Relaxed structures: CaYAuSeTe2

In CaYAuSeTe2, one Au atom in 6 was replaced by Mg, Co or Hg. All runs used one cell of 36 atoms, in which the atoms and the lattice relaxed.

CaYAuSeTe2 (Cmcm), relaxed in r2SCAN:
{"group": "Cmcm", "cell": {"a": 4.262, "b": 14.354, "c": 10.744}, "sites": [["Au", "4c", 0, 0.4764, 0.75], ["Ca", "4c", 0, 0.26, 0.25], ["Se", "4c", 0, 0.0896, 0.75], ["Te", "8f", 0, 0.3494, 0.5603], ["Y", "4a", 0, 0, 0]]}

CaYAuSeTe2 (Cmcm), relaxed in PBEsol:
{"group": "Cmcm", "cell": {"a": 4.195, "b": 14.144, "c": 10.544}, "sites": [["Au", "4c", 0, 0.4767, 0.75], ["Ca", "4c", 0, 0.2587, 0.25], ["Se", "4c", 0, 0.0901, 0.75], ["Te", "8f", 0, 0.3468, 0.5591], ["Y", "4a", 0, 0, 0]]}

CaYAuSeTe2 (Cmcm), relaxed in r2SCAN+rVV10:
{"group": "Cmcm", "cell": {"a": 4.236, "b": 14.275, "c": 10.663}, "sites": [["Au", "4c", 0, 0.4764, 0.75], ["Ca", "4c", 0, 0.2594, 0.25], ["Se", "4c", 0, 0.0902, 0.75], ["Te", "8f", 0, 0.3485, 0.5599], ["Y", "4a", 0, 0, 0]]}

Mg substituting for Au in CaYAuSeTe2 (Cmcm), 1 in 6, relaxed in r2SCAN:
{"group": "Amm2", "cell": {"a": 10.838, "b": 12.767, "c": 14.318}, "sites": [["Au", "2b", 0.5, 0, 0.8103], ["Au", "4d", 0, 0.1584, 0.36], ["Au", "4e", 0.5, 0.1662, 0.3076], ["Ca", "2a", 0, 0, 0.5824], ["Ca", "2b", 0.5, 0, 0.0756], ["Ca", "4d", 0, 0.1702, 0.0951], ["Ca", "4e", 0.5, 0.1646, 0.5774], ["Mg", "2a", 0, 0, 0.8475], ["Se", "2a", 0, 0, 0.242], ["Se", "2b", 0.5, 0, 0.4226], ["Se", "4d", 0, 0.1636, 0.7481], ["Se", "4e", 0.5, 0.1683, 0.9246], ["Te", "4c", 0.1852, 0, 0.9776], ["Te", "4c", 0.3102, 0, 0.6852], ["Te", "8f", 0.1896, 0.1671, 0.4856], ["Te", "8f", 0.3109, 0.1651, 0.181], ["Y", "4c", 0.25, 0, 0.3344], ["Y", "8f", 0.2602, 0.1725, 0.8333]]}

Mg substituting for Au in CaYAuSeTe2 (Cmcm), 1 in 6, relaxed in PBEsol:
{"group": "Amm2", "cell": {"a": 10.627, "b": 12.571, "c": 14.117}, "sites": [["Au", "2b", 0.5, 0, 0.8109], ["Au", "4d", 0, 0.1671, 0.3592], ["Au", "4e", 0.5, 0.1653, 0.3079], ["Ca", "2a", 0, 0, 0.5803], ["Ca", "2b", 0.5, 0, 0.0749], ["Ca", "4d", 0, 0.1682, 0.0944], ["Ca", "4e", 0.5, 0.1648, 0.5791], ["Mg", "2a", 0, 0, 0.8487], ["Se", "2a", 0, 0, 0.2452], ["Se", "2b", 0.5, 0, 0.4236], ["Se", "4d", 0, 0.1641, 0.7456], ["Se", "4e", 0.5, 0.1688, 0.9245], ["Te", "4c", 0.1881, 0, 0.9807], ["Te", "4c", 0.308, 0, 0.6832], ["Te", "8f", 0.1911, 0.1668, 0.4883], ["Te", "8f", 0.3098, 0.1647, 0.1783], ["Y", "4c", 0.2497, 0, 0.3346], ["Y", "8f", 0.2593, 0.1734, 0.8329]]}

Mg substituting for Au in CaYAuSeTe2 (Cmcm), 1 in 6, relaxed in r2SCAN+rVV10:
{"group": "Amm2", "cell": {"a": 10.75, "b": 12.696, "c": 14.246}, "sites": [["Au", "2b", 0.5, 0, 0.8106], ["Au", "4d", 0, 0.1602, 0.3597], ["Au", "4e", 0.5, 0.1658, 0.3075], ["Ca", "2a", 0, 0, 0.5826], ["Ca", "2b", 0.5, 0, 0.0752], ["Ca", "4d", 0, 0.1697, 0.0948], ["Ca", "4e", 0.5, 0.1647, 0.5778], ["Mg", "2a", 0, 0, 0.848], ["Se", "2a", 0, 0, 0.2422], ["Se", "2b", 0.5, 0, 0.4233], ["Se", "4d", 0, 0.1636, 0.7476], ["Se", "4e", 0.5, 0.1685, 0.925], ["Te", "4c", 0.1861, 0, 0.9785], ["Te", "4c", 0.3095, 0, 0.6844], ["Te", "8f", 0.1901, 0.167, 0.4865], ["Te", "8f", 0.3104, 0.165, 0.18], ["Y", "4c", 0.2499, 0, 0.3344], ["Y", "8f", 0.2598, 0.1728, 0.8332]]}

Co substituting for Au in CaYAuSeTe2 (Cmcm), 1 in 6, spin-polarized, relaxed in r2SCAN:
{"group": "Amm2", "cell": {"a": 10.719, "b": 12.733, "c": 14.336}, "sites": [["Au", "2b", 0.5, 0, 0.8097], ["Au", "4d", 0, 0.1728, 0.3555], ["Au", "4e", 0.5, 0.1682, 0.3088], ["Ca", "2a", 0, 0, 0.5907], ["Ca", "2b", 0.5, 0, 0.0739], ["Ca", "4d", 0, 0.17, 0.0982], ["Ca", "4e", 0.5, 0.1662, 0.5738], ["Co", "2a", 0, 0, 0.8484], ["Se", "2a", 0, 0, 0.2462], ["Se", "2b", 0.5, 0, 0.4222], ["Se", "4d", 0, 0.1561, 0.7485], ["Se", "4e", 0.5, 0.1661, 0.9243], ["Te", "4c", 0.1755, 0, 0.9783], ["Te", "4c", 0.3107, 0, 0.6822], ["Te", "8f", 0.1893, 0.1664, 0.4842], ["Te", "8f", 0.3091, 0.1667, 0.1822], ["Y", "4c", 0.2499, 0, 0.3337], ["Y", "8f", 0.2505, 0.1658, 0.8341]]}

Co substituting for Au in CaYAuSeTe2 (Cmcm), 1 in 6, spin-polarized, relaxed in PBEsol:
{"group": "Amm2", "cell": {"a": 10.506, "b": 12.504, "c": 14.139}, "sites": [["Au", "2b", 0.5, 0, 0.8089], ["Au", "4d", 0, 0.1717, 0.354], ["Au", "4e", 0.5, 0.1686, 0.309], ["Ca", "2a", 0, 0, 0.59], ["Ca", "2b", 0.5, 0, 0.0754], ["Ca", "4d", 0, 0.1723, 0.0991], ["Ca", "4e", 0.5, 0.1662, 0.5746], ["Co", "2a", 0, 0, 0.8505], ["Se", "2a", 0, 0, 0.2451], ["Se", "2b", 0.5, 0, 0.4222], ["Se", "4d", 0, 0.153, 0.75], ["Se", "4e", 0.5, 0.1656, 0.9247], ["Te", "4c", 0.1724, 0, 0.981], ["Te", "4c", 0.3094, 0, 0.6784], ["Te", "8f", 0.1902, 0.1669, 0.4864], ["Te", "8f", 0.3077, 0.1671, 0.1794], ["Y", "4c", 0.2498, 0, 0.3336], ["Y", "8f", 0.2498, 0.1646, 0.834]]}

Co substituting for Au in CaYAuSeTe2 (Cmcm), 1 in 6, spin-polarized, relaxed in r2SCAN+rVV10:
{"group": "Amm2", "cell": {"a": 10.64, "b": 12.657, "c": 14.258}, "sites": [["Au", "2b", 0.5, 0, 0.8096], ["Au", "4d", 0, 0.1719, 0.3554], ["Au", "4e", 0.5, 0.1682, 0.3088], ["Ca", "2a", 0, 0, 0.5903], ["Ca", "2b", 0.5, 0, 0.0744], ["Ca", "4d", 0, 0.1704, 0.0978], ["Ca", "4e", 0.5, 0.1663, 0.5743], ["Co", "2a", 0, 0, 0.8489], ["Se", "2a", 0, 0, 0.2453], ["Se", "2b", 0.5, 0, 0.4227], ["Se", "4d", 0, 0.1561, 0.7482], ["Se", "4e", 0.5, 0.1661, 0.9248], ["Te", "4c", 0.176, 0, 0.9794], ["Te", "4c", 0.3103, 0, 0.6812], ["Te", "8f", 0.1898, 0.1664, 0.485], ["Te", "8f", 0.3086, 0.1667, 0.1812], ["Y", "4c", 0.25, 0, 0.3337], ["Y", "8f", 0.2506, 0.1658, 0.8341]]}

Hg substituting for Au in CaYAuSeTe2 (Cmcm), 1 in 6, relaxed in r2SCAN:
{"group": "Amm2", "cell": {"a": 10.723, "b": 12.851, "c": 14.449}, "sites": [["Au", "2b", 0.5, 0, 0.8099], ["Au", "4d", 0, 0.1735, 0.3588], ["Au", "4e", 0.5, 0.1664, 0.3115], ["Ca", "2a", 0, 0, 0.5905], ["Ca", "2b", 0.5, 0, 0.0729], ["Ca", "4d", 0, 0.161, 0.0923], ["Ca", "4e", 0.5, 0.1668, 0.5731], ["Hg", "2a", 0, 0, 0.8509], ["Se", "2a", 0, 0, 0.2478], ["Se", "2b", 0.5, 0, 0.424], ["Se", "4d", 0, 0.1773, 0.7354], ["Se", "4e", 0.5, 0.1664, 0.9231], ["Te", "4c", 0.1992, 0, 0.9869], ["Te", "4c", 0.3088, 0, 0.685], ["Te", "8f", 0.1907, 0.1663, 0.4841], ["Te", "8f", 0.3115, 0.1661, 0.184], ["Y", "4c", 0.2499, 0, 0.334], ["Y", "8f", 0.2529, 0.1695, 0.8329]]}

Hg substituting for Au in CaYAuSeTe2 (Cmcm), 1 in 6, relaxed in PBEsol:
{"group": "Amm2", "cell": {"a": 10.526, "b": 12.627, "c": 14.234}, "sites": [["Au", "2b", 0.5, 0, 0.81], ["Au", "4d", 0, 0.1693, 0.3581], ["Au", "4e", 0.5, 0.167, 0.3114], ["Ca", "2a", 0, 0, 0.5887], ["Ca", "2b", 0.5, 0, 0.0756], ["Ca", "4d", 0, 0.1622, 0.0901], ["Ca", "4e", 0.5, 0.1666, 0.575], ["Hg", "2a", 0, 0, 0.8526], ["Se", "2a", 0, 0, 0.2462], ["Se", "2b", 0.5, 0, 0.4242], ["Se", "4d", 0, 0.1757, 0.7363], ["Se", "4e", 0.5, 0.166, 0.9241], ["Te", "4c", 0.2001, 0, 0.989], ["Te", "4c", 0.3079, 0, 0.6817], ["Te", "8f", 0.1916, 0.167, 0.4869], ["Te", "8f", 0.31, 0.1659, 0.181], ["Y", "4c", 0.2499, 0, 0.3345], ["Y", "8f", 0.2533, 0.1694, 0.8326]]}

Hg substituting for Au in CaYAuSeTe2 (Cmcm), 1 in 6, relaxed in r2SCAN+rVV10:
{"group": "Amm2", "cell": {"a": 10.64, "b": 12.765, "c": 14.369}, "sites": [["Au", "2b", 0.5, 0, 0.8099], ["Au", "4d", 0, 0.1717, 0.3586], ["Au", "4e", 0.5, 0.1674, 0.3116], ["Ca", "2a", 0, 0, 0.5906], ["Ca", "2b", 0.5, 0, 0.0748], ["Ca", "4d", 0, 0.1614, 0.0908], ["Ca", "4e", 0.5, 0.1668, 0.5738], ["Hg", "2a", 0, 0, 0.8508], ["Se", "2a", 0, 0, 0.2466], ["Se", "2b", 0.5, 0, 0.4243], ["Se", "4d", 0, 0.1775, 0.7352], ["Se", "4e", 0.5, 0.166, 0.924], ["Te", "4c", 0.1993, 0, 0.9877], ["Te", "4c", 0.3084, 0, 0.6837], ["Te", "8f", 0.1911, 0.1665, 0.4851], ["Te", "8f", 0.3109, 0.1661, 0.183], ["Y", "4c", 0.2499, 0, 0.3342], ["Y", "8f", 0.2526, 0.1692, 0.8328]]}
